Relaxed structures: Sr3SnO

In Sr3SnO, every Sr atom was replaced by Ca, Yb or Pb. Each began in the structure of Sr3SnO, and the atoms and the lattice relaxed within its symmetry.

Yb3SnO (Pm-3m), relaxed in PBEsol (VASP):
{"group": "Pm-3m", "cell": {"a": 4.658}, "sites": [["O", "1b", 0.5, 0.5, 0.5], ["Sn", "1a", 0, 0, 0], ["Yb", "3c", 0, 0.5, 0.5]]}

Yb3SnO (Pm-3m), held on the lattice of Sr3SnO, relaxed in PBEsol (VASP):
{"group": "Pm-3m", "cell": {"a": 5.098}, "sites": [["O", "1b", 0.5, 0.5, 0.5], ["Sn", "1a", 0, 0, 0], ["Yb", "3c", 0, 0.5, 0.5]]}
